Relaxed structures from a DFT study of N on F's site in YOF (R-3m)

They can include metastable forms and reference structures, such as a clean host or a free molecule. Learned potentials proposed many of the starting structures, and made any amorphous part.

A periodic cell (F21NO22Y22, charge +1, atomic moments summing to 0.7 μB), relaxed in r2SCAN:
66
Lattice="7.5924 -6.5752 0 -7.5924 -2.1917 6.2998 -1.8981 -7.6711 -6.2998" pbc="T T T"
F -0.02 -8.811 -5.637
Y -1.848 -9.841 -4.56
Y 3.829 -13.199 -4.546
Y 1.881 -9.946 -4.538
O 0.02 -11.012 -3.996
O 3.787 -11.016 -3.982
O 1.83 -7.795 -3.995
O -1.882 -7.684 -3.978
O 0.022 -13.197 -2.287
O -1.864 -9.886 -2.289
O 5.717 -9.899 -2.325
O -3.79 -6.613 -2.264
O 0.023 -6.602 -2.297
O 1.879 -9.896 -2.226
Y -3.792 -10.996 -1.772
Y 5.724 -7.722 -1.762
Y 0.058 -4.418 -1.799
Y -0.006 -11.009 -1.731
Y 3.82 -10.986 -1.727
Y -5.683 -7.736 -1.732
Y -1.912 -7.678 -1.72
Y 1.888 -7.703 -1.72
F 0.092 -2.273 -0.809
F -5.716 -12.116 -0.678
F -1.914 -12.114 -0.718
F 1.925 -12.117 -0.692
F -3.84 -8.904 -0.736
F -7.564 -8.818 -0.694
F 3.839 -8.794 -0.696
F 1.927 -5.496 -0.685
F -1.81 -5.426 -0.734
F -0.145 -8.693 -0.556
F 0.025 -11.017 0.645
F 5.774 -7.688 0.628
F -1.887 -14.296 0.68
F -3.809 -11.097 0.67
F -5.657 -7.729 0.729
F 1.931 -7.714 0.666
F -3.764 -4.431 0.726
F 3.829 -4.443 0.663
F 0.094 -4.347 0.662
N -2.448 -7.391 0.967
Y -5.731 -5.485 1.621
Y -1.895 -12.136 1.723
Y -3.84 -9.052 1.693
Y -7.589 -8.815 1.726
Y 3.807 -8.793 1.709
Y 1.95 -5.527 1.737
Y -1.696 -5.342 1.671
Y 0.006 -8.793 1.759
O -3.396 -6.833 1.847
O -1.873 -9.944 2.249
O 1.87 -9.909 2.251
O -7.569 -6.598 2.253
O 0.06 -6.593 2.264
O 3.836 -6.621 2.289
O -1.849 -3.209 2.281
O -5.497 -5.619 3.829
O -1.923 -5.519 3.937
O -3.804 -8.787 3.958
O 0.016 -8.797 4.002
O -3.811 -2.26 3.968
Y 0.014 -6.619 4.548
Y -5.663 -3.353 4.518
Y -3.719 -6.645 4.661
F -1.869 -7.698 5.601

A periodic cell (F43NO44Y44, charge -2), relaxed in r2SCAN:
132
Lattice="-1.8981 -1.0959 12.5995 -11.3886 2.1917 -6.2998 3.7962 -10.9587 -6.2998" pbc="T T T"
O -7.593 -8.771 -10.326
O -5.679 -7.666 -8.561
O -7.592 -4.353 -8.624
Y -3.793 -8.774 -8.035
Y -5.696 -5.48 -8.037
Y -7.592 -8.771 -7.804
F -7.591 -6.428 -7.054
F -1.896 -9.867 -6.99
F -3.768 -6.555 -6.995
F -9.482 -3.312 -6.967
N -7.591 -8.768 -5.579
F -0.003 -8.763 -5.614
F -3.782 -8.735 -5.628
F -9.516 -5.498 -5.614
F -5.662 -5.483 -5.628
F -1.887 -5.463 -5.612
F -7.586 -2.184 -5.629
F -9.475 1.075 -5.591
Y -1.92 -9.862 -4.568
Y -5.839 -9.776 -4.649
Y -7.592 -6.748 -4.645
Y -3.783 -6.563 -4.551
Y 0.001 -6.577 -4.557
Y -9.473 -3.31 -4.562
Y -5.696 -3.311 -4.571
Y -7.574 -0.012 -4.571
Y 1.916 -9.881 -4.53
O -1.888 -7.668 -4.002
O 1.895 -7.676 -4.001
O -7.585 -4.361 -4.017
O -3.781 -4.367 -4.004
O -9.477 -1.105 -4.005
O -5.668 -1.113 -4.03
O -5.598 -7.615 -3.932
O -1.91 -9.852 -2.296
O 1.881 -9.861 -2.262
O -5.715 -9.847 -2.28
O -7.591 -6.605 -2.275
O -0.001 -6.57 -2.283
O -3.752 -6.545 -2.254
O -9.489 -3.307 -2.291
O -5.683 -3.298 -2.294
O -1.878 -3.284 -2.285
O -11.382 -0.022 -2.263
O -7.546 -0.024 -2.326
O -3.789 0.005 -2.293
Y -7.587 -4.418 -1.775
Y -5.676 -1.109 -1.756
Y -1.864 -1.077 -1.767
Y -9.494 -7.673 -1.724
Y -5.689 -7.668 -1.729
Y -1.893 -7.668 -1.728
Y 1.901 -7.673 -1.731
Y -3.778 -4.372 -1.736
Y 0.008 -4.383 -1.72
Y -9.475 -1.108 -1.74
F -9.357 1.019 -0.76
F -3.79 -8.765 -0.682
F -0.027 -8.755 -0.684
F -9.496 -5.479 -0.688
F -5.685 -5.472 -0.683
F -1.876 -5.464 -0.661
F -7.581 -2.2 -0.698
F -3.782 -2.194 -0.696
F 0.004 -2.192 -0.671
F -7.592 -8.771 -0.635
F -0.009 -10.937 0.673
F -9.503 -7.659 0.707
F -5.684 -7.665 0.705
F -1.914 -7.658 0.693
F -7.6 -4.397 0.671
F -3.792 -4.381 0.687
F 0.01 -4.382 0.698
F -9.506 -1.11 0.665
F -5.68 -1.098 0.66
F -1.905 -1.101 0.689
Y -3.8 -8.769 1.736
Y -9.491 -5.476 1.73
Y -5.703 -5.48 1.727
Y -1.893 -5.473 1.74
Y -11.389 -2.197 1.745
Y -7.606 -2.168 1.715
Y -3.802 -2.189 1.724
Y -7.616 -8.786 1.767
Y -0.009 -8.767 1.752
Y 0.008 -2.171 1.769
O -5.693 -9.868 2.293
O -1.909 -9.866 2.295
O -7.595 -6.578 2.291
O -3.797 -6.569 2.292
O -0.005 -6.569 2.298
O -9.487 -3.283 2.277
O -5.712 -3.288 2.263
O -1.898 -3.284 2.292
O -7.57 -0.011 2.275
O -3.803 -0.001 2.289
O 1.805 -9.815 2.372
O -11.386 -0.105 2.369
O -3.792 -8.761 4.006
O -0.043 -8.749 4.047
O -5.693 -5.469 3.997
O -1.902 -5.483 4.007
O -11.385 -2.235 4.045
O -7.599 -2.191 3.996
O -3.831 -2.21 3.97
Y -5.706 -3.28 4.545
Y -7.62 0.016 4.52
Y -1.902 -9.865 4.573
Y -3.8 -6.57 4.564
Y -0.004 -6.575 4.571
Y -9.488 -3.289 4.557
Y -1.902 -3.285 4.563
Y -11.386 -0.002 4.574
Y -3.809 -0.003 4.561
F -2.028 -1.171 5.542
F -0.005 -10.964 5.625
F -1.923 -7.659 5.631
F -7.596 -4.386 5.604
F -3.797 -4.38 5.604
F 0 -4.416 5.61
F -9.479 -1.097 5.608
F -5.702 -1.096 5.601
F -0.005 -6.597 6.989
F -5.69 -3.296 6.953
F -1.88 -3.306 6.972
F -7.594 0.005 6.979
Y -3.779 -4.358 8.035
Y -5.666 -1.102 8.024
Y -1.749 -1.011 7.953
O -1.897 -5.486 8.601
O -3.814 -2.203 8.586
O -1.871 -1.085 10.324

A periodic cell (F43NO44Y44, atomic moments summing to 1.5 μB), relaxed in r2SCAN:
132
Lattice="-1.8981 -1.0959 12.5995 -11.3886 2.1917 -6.2998 3.7962 -10.9587 -6.2998" pbc="T T T"
O -7.603 -8.774 -10.349
O -5.703 -7.677 -8.601
O -7.593 -4.388 -8.589
Y -7.617 -8.783 -8.065
Y -3.804 -8.765 -8.033
Y -5.698 -5.488 -8.032
F -1.9 -9.862 -6.984
F -7.586 -6.579 -6.975
F -3.797 -6.578 -6.981
F -9.487 -3.282 -6.988
N -7.597 -8.767 -5.63
F -3.79 -8.765 -5.606
F 0 -8.766 -5.618
F -9.481 -5.472 -5.607
F -5.69 -5.476 -5.606
F -1.889 -5.479 -5.615
F -7.592 -2.191 -5.613
F -9.489 1.093 -5.621
Y -1.895 -9.862 -4.562
Y 1.891 -9.863 -4.576
Y -3.776 -6.565 -4.553
Y 0.008 -6.577 -4.562
Y -9.489 -3.287 -4.562
Y -5.692 -3.283 -4.56
Y -7.599 0 -4.563
Y -5.672 -9.838 -4.53
Y -7.56 -6.565 -4.529
O -1.887 -7.671 -4.002
O 1.901 -7.673 -4.01
O -5.638 -7.639 -3.966
O -7.588 -4.368 -3.993
O -3.792 -4.377 -4.002
O -9.493 -1.095 -4.009
O -5.7 -1.092 -4.005
O -5.692 -9.858 -2.276
O -1.896 -9.862 -2.286
O 1.888 -9.864 -2.304
O -7.588 -6.574 -2.276
O -3.769 -6.562 -2.267
O 0.01 -6.574 -2.286
O -9.495 -3.284 -2.287
O -5.692 -3.283 -2.284
O -1.893 -3.287 -2.288
O -11.397 -0.01 -2.304
O -7.603 0.003 -2.286
O -3.801 0.001 -2.289
Y -9.485 -7.675 -1.735
Y -5.674 -7.659 -1.715
Y -1.885 -7.67 -1.728
Y 1.902 -7.678 -1.73
Y -7.594 -4.373 -1.725
Y -3.791 -4.379 -1.727
Y 0.006 -4.382 -1.736
Y -9.501 -1.093 -1.731
Y -5.701 -1.092 -1.731
Y -1.905 -1.099 -1.728
F -7.592 -8.767 -0.688
F -3.789 -8.767 -0.678
F 0.006 -8.774 -0.682
F -9.493 -5.478 -0.688
F -5.694 -5.474 -0.681
F -1.884 -5.474 -0.677
F -7.597 -2.189 -0.684
F -3.801 -2.191 -0.687
F 0.001 -2.191 -0.689
F -9.494 1.104 -0.673
F -0.011 -10.962 0.692
F -9.493 -7.667 0.677
F -5.695 -7.671 0.69
F -1.895 -7.67 0.688
F -7.599 -4.383 0.685
F -3.799 -4.387 0.687
F 0.005 -4.385 0.685
F -9.488 -1.093 0.69
F -5.701 -1.096 0.685
F -1.91 -1.103 0.678
Y -7.597 -8.769 1.731
Y -3.799 -8.767 1.739
Y 0.002 -8.765 1.727
Y -9.491 -5.481 1.735
Y -5.7 -5.482 1.737
Y -1.899 -5.48 1.734
Y -11.386 -2.191 1.726
Y -7.599 -2.19 1.736
Y -3.809 -2.199 1.729
Y -0.004 -2.2 1.724
O -5.697 -9.863 2.291
O -1.9 -9.859 2.291
O 1.906 -9.87 2.273
O -7.597 -6.578 2.29
O -3.798 -6.576 2.29
O 0 -6.575 2.29
O -9.495 -3.29 2.291
O -5.709 -3.295 2.283
O -1.905 -3.29 2.285
O -11.392 0.011 2.272
O -7.581 -0.002 2.305
O -3.8 -0.005 2.285
O -3.798 -8.768 4.011
O 0.012 -8.773 3.999
O -5.697 -5.487 4.008
O -1.9 -5.485 4.007
O -11.386 -2.177 4
O -7.596 -2.194 4.01
O -3.823 -2.208 3.985
Y -1.897 -9.863 4.562
Y -3.797 -6.578 4.564
Y 0 -6.577 4.562
Y -9.492 -3.288 4.565
Y -5.704 -3.296 4.561
Y -1.913 -3.291 4.554
Y -11.389 0.006 4.565
Y -7.587 -0.004 4.573
Y -3.802 -0.012 4.557
F -0.001 -10.959 5.609
F -1.892 -7.675 5.611
F -7.597 -4.388 5.616
F -3.8 -4.386 5.613
F -0.01 -4.381 5.613
F -9.491 -1.097 5.615
F -5.696 -1.1 5.616
F -1.979 -1.145 5.57
F 0.001 -6.574 6.982
F -5.698 -3.287 6.985
F -1.907 -3.294 6.992
F -7.595 0 6.989
Y -3.796 -4.39 8.036
Y -5.706 -1.093 8.037
Y -1.939 -1.118 8.035
O -1.894 -5.481 8.591
O -3.813 -2.199 8.595
O -1.905 -1.1 10.305

A periodic cell (F43NO44Y44, charge +2, atomic moments summing to 1.6 μB), relaxed in r2SCAN:
132
Lattice="-1.8981 -1.0959 12.5995 -11.3886 2.1917 -6.2998 3.7962 -10.9587 -6.2998" pbc="T T T"
O -7.59 -8.753 -10.329
O -5.695 -7.679 -8.566
O -7.597 -4.419 -8.555
Y -7.592 -8.76 -8.119
Y -3.799 -8.777 -8.015
Y -5.699 -5.486 -8.01
F -9.505 -3.255 -6.997
F -1.925 -9.863 -6.949
F -7.684 -6.648 -6.918
F -3.813 -6.602 -6.936
F 0.004 -8.777 -5.613
F -1.879 -5.476 -5.618
F -9.583 -5.38 -5.634
F -7.6 -2.138 -5.629
F -9.487 1.12 -5.639
F -3.858 -8.825 -5.516
F -5.759 -5.511 -5.519
N -6.563 -8.181 -5.042
Y -1.866 -9.883 -4.561
Y 1.89 -9.859 -4.586
Y 0.026 -6.58 -4.573
Y -3.668 -6.5 -4.622
Y -7.838 -6.272 -4.593
Y -9.563 -3.192 -4.571
Y -5.692 -3.244 -4.56
Y -7.601 0.017 -4.56
O -5.766 -7.702 -4.165
O -1.882 -7.662 -4.025
O 1.904 -7.673 -4.016
O -3.777 -4.377 -4.023
O -7.658 -4.23 -3.992
O -9.515 -1.055 -4.019
O -5.709 -1.081 -3.986
O -5.649 -9.825 -2.372
O -7.539 -6.552 -2.375
O -3.901 -6.639 -2.392
O -1.899 -9.853 -2.286
O 1.887 -9.868 -2.317
O -0.012 -6.581 -2.299
O -9.523 -3.262 -2.282
O -5.685 -3.298 -2.294
O -1.904 -3.292 -2.288
O -11.409 0.009 -2.327
O -7.621 0.005 -2.265
O -3.809 0.002 -2.265
Y 1.873 -7.673 -1.757
Y -9.517 -1.094 -1.752
Y -0.002 -10.929 -1.723
Y -9.481 -7.664 -1.75
Y -1.916 -7.674 -1.746
Y -3.808 -4.39 -1.737
Y -0.008 -4.382 -1.742
Y -7.596 -4.337 -1.709
Y -5.702 -1.098 -1.709
Y -1.912 -1.102 -1.704
Y -5.706 -7.678 -1.603
F -3.809 -8.767 -0.667
F -0.012 -8.771 -0.685
F -7.573 -8.749 -0.702
F -9.45 -5.484 -0.707
F -5.694 -5.498 -0.669
F -1.952 -5.518 -0.728
F -7.572 -2.213 -0.684
F -3.788 -2.213 -0.681
F 0.006 -2.181 -0.702
F -9.606 1.042 -0.615
F -0.007 -10.988 0.686
F -9.472 -7.667 0.665
F -5.697 -7.678 0.691
F -1.911 -7.681 0.684
F -7.563 -4.408 0.704
F -3.801 -4.401 0.687
F -0.047 -4.374 0.665
F -9.436 -1.237 0.687
F -5.671 -1.135 0.691
F -1.904 -1.091 0.69
Y -7.591 -8.765 1.745
Y -0.057 -8.764 1.728
Y -9.479 -5.502 1.748
Y -1.916 -5.482 1.736
Y -11.402 -2.243 1.732
Y -0.026 -2.179 1.709
Y -9.349 0.724 1.716
Y -3.797 -8.78 1.765
Y -5.677 -5.494 1.775
Y -7.53 -2.304 1.772
Y -3.779 -2.195 1.755
O 1.906 -9.85 2.222
O -11.376 0 2.221
O -5.702 -9.857 2.312
O -1.908 -9.867 2.306
O -7.584 -6.587 2.317
O -3.799 -6.593 2.307
O -0.021 -6.57 2.298
O -9.483 -3.326 2.318
O -5.64 -3.318 2.349
O -1.908 -3.294 2.294
O -7.491 -0.137 2.332
O -3.797 -0.003 2.298
O -3.807 -8.78 4.038
O 0.017 -8.777 3.994
O -5.697 -5.504 4.048
O -1.901 -5.475 4.019
O -11.389 -2.171 3.992
O -7.576 -2.243 4.054
O -3.739 -2.153 4.083
Y -11.382 0.004 4.55
Y -1.894 -9.868 4.583
Y -3.783 -6.58 4.569
Y -0.003 -6.579 4.564
Y -9.494 -3.3 4.582
Y -5.665 -3.301 4.615
Y -1.879 -3.299 4.576
Y -7.557 -0.034 4.606
F 0.016 -10.953 5.607
F -1.887 -7.679 5.614
F -3.798 -4.396 5.628
F -0.016 -4.358 5.633
F -5.699 -1.086 5.628
F -9.487 -1.049 5.585
F -7.589 -4.423 5.66
F -1.619 -0.942 5.816
F 0.019 -6.583 6.978
F -5.693 -3.269 7.011
F -1.94 -3.268 6.992
F -7.599 0.001 7.001
Y -3.786 -4.365 8.043
Y -5.712 -1.093 8.059
Y -1.962 -1.128 8.078
O -1.899 -5.487 8.586
O -3.813 -2.187 8.628
O -1.885 -1.085 10.312

A periodic cell (F43NO44Y44, charge +4), relaxed in r2SCAN:
132
Lattice="-1.8981 -1.0959 12.5995 -11.3886 2.1917 -6.2998 3.7962 -10.9587 -6.2998" pbc="T T T"
O -7.57 -8.761 -10.309
O -5.696 -7.679 -8.553
O -7.57 -4.412 -8.552
Y -7.6 -8.749 -8.098
Y -3.781 -8.751 -8.035
Y -5.669 -5.48 -7.998
F -9.487 -3.125 -7.061
F -1.97 -9.826 -6.897
F -7.609 -6.626 -6.902
F -3.791 -6.583 -6.945
F -9.552 -5.309 -5.666
F 0.078 -8.806 -5.642
F -1.851 -5.441 -5.623
F -7.596 -2.12 -5.628
F -9.472 1.129 -5.605
F -3.831 -8.676 -5.411
F -5.692 -5.622 -5.373
N -7.469 -8.787 -5.186
O -6.447 -8.155 -4.738
Y -1.743 -9.876 -4.554
Y 1.945 -9.859 -4.591
Y 0.06 -6.613 -4.576
Y -3.598 -6.445 -4.642
Y -7.807 -6.246 -4.632
Y -9.551 -3.172 -4.576
Y -5.682 -3.233 -4.537
Y -7.595 0.01 -4.527
O -1.819 -7.657 -4.03
O 1.938 -7.68 -4.019
O -3.741 -4.339 -3.996
O -7.645 -4.222 -3.996
O -5.728 -1.089 -3.957
O -9.516 -1.043 -3.997
O -5.69 -9.854 -2.463
O -3.954 -6.694 -2.472
O -7.467 -6.6 -2.445
O -1.862 -9.846 -2.278
O 1.922 -9.848 -2.31
O 0.02 -6.566 -2.289
O -9.505 -3.253 -2.284
O -5.697 -3.285 -2.255
O -1.86 -3.276 -2.287
O -11.39 0.03 -2.269
O -7.614 0.01 -2.247
O -3.832 0.02 -2.23
Y -9.459 -7.665 -1.792
Y -1.88 -7.678 -1.762
Y 1.897 -7.659 -1.76
Y 0.004 -4.364 -1.767
Y 0.032 -10.94 -1.739
Y -3.805 -4.376 -1.736
Y -7.588 -4.342 -1.716
Y -9.508 -1.082 -1.742
Y -5.706 -1.087 -1.674
Y -1.917 -1.106 -1.704
Y -5.697 -7.677 -1.564
F -9.392 -5.527 -0.754
F -1.973 -5.518 -0.782
F -7.573 -8.753 -0.692
F -3.823 -8.795 -0.695
F 0.022 -8.748 -0.687
F -5.659 -5.52 -0.677
F -3.749 -2.224 -0.708
F 0.051 -2.159 -0.682
F -7.654 -2.174 -0.608
F -9.496 1.103 -0.569
F -0.049 -4.36 0.644
F -0.125 -10.918 0.674
F -9.433 -7.677 0.666
F -5.689 -7.686 0.699
F -1.927 -7.661 0.658
F -7.532 -4.429 0.688
F -3.781 -4.387 0.686
F -5.614 -1.157 0.674
F -1.878 -1.094 0.674
F -9.578 -1.116 0.876
O -11.332 0.957 1.515
Y -11.369 -2.425 1.647
Y -0.092 -8.697 1.706
Y -9.43 -5.546 1.749
Y -1.912 -5.459 1.726
Y -0.026 -2.18 1.744
Y -9.025 0.827 1.702
Y -7.574 -8.756 1.787
Y -3.79 -8.764 1.768
Y -5.648 -5.491 1.786
Y -7.498 -2.342 1.778
Y -3.768 -2.201 1.75
O 1.857 -9.8 2.203
O -5.688 -9.855 2.324
O -1.915 -9.844 2.314
O -7.541 -6.588 2.346
O -3.778 -6.583 2.308
O -0.021 -6.54 2.278
O -9.457 -3.376 2.298
O -5.636 -3.327 2.347
O -1.885 -3.28 2.315
O -7.332 -0.167 2.341
O -3.733 -0.005 2.299
O -11.353 -1.966 3.815
O -3.79 -8.763 4.037
O 0.032 -8.771 3.98
O -1.882 -5.463 4.01
O -3.764 -2.171 4.049
O -5.651 -5.48 4.078
O -7.572 -2.254 4.062
Y 0.013 -6.581 4.532
Y -1.884 -9.849 4.576
Y -3.749 -6.57 4.57
Y -9.467 -3.291 4.566
Y -5.645 -3.3 4.632
Y -1.881 -3.28 4.566
Y -7.507 -0.052 4.627
Y -11.37 0.029 4.736
F 0.117 -10.983 5.545
F -1.867 -7.674 5.617
F -0.01 -4.367 5.642
F -5.703 -1.093 5.628
F -9.481 -1.035 5.603
F -7.603 -4.478 5.705
F -3.693 -4.315 5.704
F -1.854 -1.014 5.701
F 0.072 -6.637 6.942
F -5.718 -3.274 7.003
F -7.611 0 7.005
F -1.744 -3.173 7.245
Y -2.259 -1.028 7.985
Y -3.768 -4.355 8.06
Y -5.802 -1.074 8.075
O -1.869 -5.535 8.569
O -3.933 -2.179 8.625
O -1.782 -1.146 10.158

A periodic cell (F43NO44Y44, charge -1, atomic moments summing to 0.7 μB), relaxed in r2SCAN:
132
Lattice="-1.8981 -1.0959 12.5995 -11.3886 2.1917 -6.2998 3.7962 -10.9587 -6.2998" pbc="T T T"
O -7.593 -8.775 -10.316
O -5.692 -7.677 -8.573
O -7.593 -4.38 -8.591
Y -3.794 -8.777 -8.042
Y -5.698 -5.489 -8.028
Y -7.593 -8.795 -7.937
F -1.901 -9.864 -6.985
F -3.783 -6.567 -6.987
F -7.591 -6.545 -6.987
F -9.486 -3.285 -6.982
N -7.592 -8.787 -5.592
F -0.002 -8.764 -5.61
F -3.787 -8.739 -5.618
F -9.5 -5.483 -5.616
F -5.677 -5.483 -5.619
F -1.891 -5.462 -5.61
F -7.588 -2.195 -5.618
F -9.481 1.087 -5.613
Y -1.909 -9.858 -4.564
Y -5.734 -9.783 -4.599
Y -7.592 -6.668 -4.56
Y -3.777 -6.555 -4.55
Y 0.004 -6.572 -4.558
Y -9.479 -3.305 -4.562
Y -5.695 -3.306 -4.568
Y -7.582 -0.007 -4.573
Y 1.907 -9.875 -4.546
O -1.887 -7.664 -4.001
O 1.896 -7.674 -4.001
O -7.587 -4.393 -4.011
O -3.784 -4.368 -4.004
O -9.483 -1.104 -4.012
O -5.678 -1.109 -4.025
O -5.618 -7.615 -3.944
O -1.901 -9.855 -2.292
O 1.894 -9.868 -2.274
O -5.704 -9.845 -2.287
O -7.592 -6.599 -2.273
O 0.007 -6.569 -2.283
O -3.759 -6.55 -2.26
O -9.488 -3.3 -2.291
O -5.689 -3.293 -2.293
O -1.886 -3.278 -2.289
O -11.386 -0.019 -2.277
O -7.558 -0.02 -2.322
O -3.795 0.006 -2.292
Y -7.589 -4.401 -1.752
Y -1.882 -1.081 -1.752
Y -9.508 -7.661 -1.714
Y -5.677 -7.66 -1.716
Y -1.889 -7.665 -1.727
Y 1.902 -7.679 -1.726
Y -3.783 -4.374 -1.731
Y 0.008 -4.374 -1.731
Y -9.476 -1.103 -1.743
Y -5.685 -1.102 -1.748
F -7.594 -8.765 -0.661
F -3.791 -8.764 -0.679
F -0.011 -8.76 -0.682
F -9.496 -5.476 -0.68
F -5.692 -5.473 -0.681
F -1.88 -5.462 -0.671
F -7.586 -2.198 -0.694
F -3.79 -2.19 -0.693
F 0.004 -2.185 -0.683
F -9.378 1.025 -0.747
F -0.007 -10.935 0.679
F -9.499 -7.667 0.702
F -5.694 -7.668 0.7
F -1.909 -7.659 0.69
F -7.601 -4.39 0.68
F -3.798 -4.381 0.686
F 0.008 -4.379 0.692
F -9.498 -1.11 0.676
F -5.691 -1.096 0.673
F -1.904 -1.099 0.683
Y -3.801 -8.765 1.738
Y -9.492 -5.481 1.741
Y -5.703 -5.479 1.734
Y -1.902 -5.473 1.738
Y -11.39 -2.18 1.731
Y -7.604 -2.176 1.724
Y -3.805 -2.193 1.726
Y 0.004 -2.183 1.746
Y -7.608 -8.78 1.752
Y -0.018 -8.751 1.751
O -5.694 -9.866 2.289
O -1.909 -9.86 2.294
O -7.597 -6.579 2.295
O -3.801 -6.571 2.292
O -0.006 -6.563 2.296
O -9.493 -3.289 2.289
O -5.713 -3.291 2.274
O -1.9 -3.285 2.288
O -11.387 -0.015 2.287
O -7.582 0.002 2.281
O -3.802 0 2.288
O 1.823 -9.809 2.356
O -3.797 -8.762 4.008
O -0.038 -8.747 4.04
O -5.701 -5.479 4.005
O -1.906 -5.482 4.008
O -11.385 -2.189 4.012
O -7.598 -2.188 4.001
O -3.831 -2.207 3.977
Y -7.603 0.012 4.541
Y -1.907 -9.859 4.573
Y -3.802 -6.572 4.566
Y -0.009 -6.571 4.572
Y -9.492 -3.285 4.56
Y -5.705 -3.288 4.553
Y -1.912 -3.288 4.559
Y -11.387 0.014 4.555
Y -3.804 -0.007 4.557
F -0.007 -10.959 5.622
F -1.917 -7.661 5.63
F -7.596 -4.383 5.61
F -3.802 -4.381 5.608
F -0.003 -4.396 5.608
F -2.007 -1.168 5.552
F -9.485 -1.096 5.607
F -5.698 -1.095 5.607
F -0.003 -6.579 6.99
F -5.693 -3.29 6.969
F -1.894 -3.299 6.981
F -7.593 0.002 6.979
Y -3.784 -4.36 8.035
Y -5.684 -1.096 8.03
Y -1.857 -1.017 8.001
O -1.895 -5.478 8.597
O -3.806 -2.185 8.586
O -1.885 -1.078 10.312

A periodic cell (F43NO44Y44, charge +1, atomic moments summing to 0.7 μB), relaxed in r2SCAN:
132
Lattice="-1.8981 -1.0959 12.5995 -11.3886 2.1917 -6.2998 3.7962 -10.9587 -6.2998" pbc="T T T"
O -7.581 -8.749 -10.314
O -5.68 -7.663 -8.579
O -7.594 -4.388 -8.574
Y -7.569 -8.744 -8.091
Y -3.796 -8.776 -8.02
Y -5.701 -5.473 -8.015
F -1.897 -9.865 -6.965
F -7.679 -6.589 -6.99
F -3.804 -6.587 -6.96
F -9.502 -3.268 -6.992
F -3.815 -8.814 -5.583
F 0.009 -8.765 -5.609
F -5.741 -5.475 -5.581
F -1.897 -5.481 -5.612
F -9.54 -5.402 -5.609
F -7.599 -2.151 -5.628
F -9.49 1.112 -5.628
N -6.643 -8.218 -5.084
Y -1.868 -9.873 -4.561
Y 1.896 -9.855 -4.573
Y 0.008 -6.575 -4.566
Y -3.74 -6.54 -4.614
Y -7.762 -6.36 -4.573
Y -5.69 -3.254 -4.559
Y -9.53 -3.221 -4.561
Y -7.592 0.012 -4.562
O -5.764 -7.705 -4.12
O -1.898 -7.663 -4.019
O 1.902 -7.666 -4.01
O -3.788 -4.386 -4.016
O -7.617 -4.24 -3.977
O -9.504 -1.066 -4.013
O -5.695 -1.083 -3.997
O -3.883 -6.624 -2.366
O -5.672 -9.867 -2.312
O 1.889 -9.867 -2.312
O -1.883 -9.845 -2.274
O -0.016 -6.574 -2.296
O -7.59 -6.546 -2.313
O -9.517 -3.269 -2.279
O -5.674 -3.286 -2.28
O -1.904 -3.294 -2.288
O -11.407 0.01 -2.318
O -7.596 0.001 -2.281
O -3.796 0.003 -2.274
Y 0.004 -10.923 -1.719
Y -9.49 -7.658 -1.735
Y -5.725 -7.685 -1.672
Y -1.919 -7.668 -1.745
Y 1.884 -7.664 -1.75
Y -3.807 -4.393 -1.738
Y -0.006 -4.382 -1.737
Y -7.594 -4.343 -1.711
Y -9.501 -1.09 -1.746
Y -5.689 -1.094 -1.718
Y -1.906 -1.102 -1.707
F -7.584 -8.756 -0.693
F -3.806 -8.763 -0.678
F 0.007 -8.758 -0.674
F -9.476 -5.465 -0.68
F -5.693 -5.49 -0.678
F -1.941 -5.507 -0.712
F -7.578 -2.198 -0.685
F -3.774 -2.202 -0.672
F 0 -2.191 -0.691
F -9.553 1.034 -0.69
F -0.002 -10.988 0.678
F -9.481 -7.664 0.677
F -5.696 -7.672 0.675
F -1.908 -7.675 0.684
F -7.563 -4.383 0.706
F -3.801 -4.392 0.688
F -0.031 -4.378 0.674
F -9.443 -1.175 0.697
F -5.666 -1.126 0.682
F -1.89 -1.085 0.699
Y -7.583 -8.757 1.739
Y -0.033 -8.758 1.733
Y -9.483 -5.481 1.745
Y -1.911 -5.476 1.738
Y -11.397 -2.22 1.735
Y -0.013 -2.181 1.724
Y -9.388 0.844 1.731
Y -3.797 -8.773 1.751
Y -5.682 -5.483 1.76
Y -7.54 -2.251 1.766
Y -3.775 -2.186 1.756
O 1.888 -9.86 2.25
O -11.394 -0.005 2.247
O -5.697 -9.857 2.299
O -1.899 -9.863 2.3
O -7.588 -6.574 2.303
O -3.798 -6.584 2.302
O -0.018 -6.566 2.299
O -9.483 -3.299 2.306
O -5.643 -3.295 2.34
O -1.903 -3.292 2.294
O -7.478 -0.087 2.335
O -3.792 0 2.299
O -3.801 -8.774 4.027
O 0.009 -8.765 4.006
O -5.696 -5.488 4.033
O -1.9 -5.469 4.019
O -11.39 -2.181 4
O -7.578 -2.222 4.04
O -3.733 -2.15 4.083
Y -1.894 -9.863 4.577
Y -3.792 -6.576 4.569
Y -0.002 -6.573 4.569
Y -9.489 -3.288 4.577
Y -5.669 -3.29 4.604
Y -1.875 -3.294 4.578
Y -11.382 -0.002 4.562
Y -7.563 -0.02 4.598
F 0.006 -10.951 5.616
F -1.896 -7.671 5.617
F -7.582 -4.391 5.642
F -3.8 -4.395 5.623
F -0.006 -4.357 5.633
F -9.485 -1.075 5.605
F -5.698 -1.088 5.624
F -1.619 -0.933 5.817
F 0.002 -6.571 6.986
F -5.683 -3.271 7.006
F -1.938 -3.27 6.983
F -7.59 0.004 6.999
Y -3.795 -4.376 8.043
Y -5.7 -1.093 8.052
Y -1.942 -1.117 8.087
O -1.901 -5.479 8.587
O -3.802 -2.189 8.626
O -1.89 -1.087 10.33
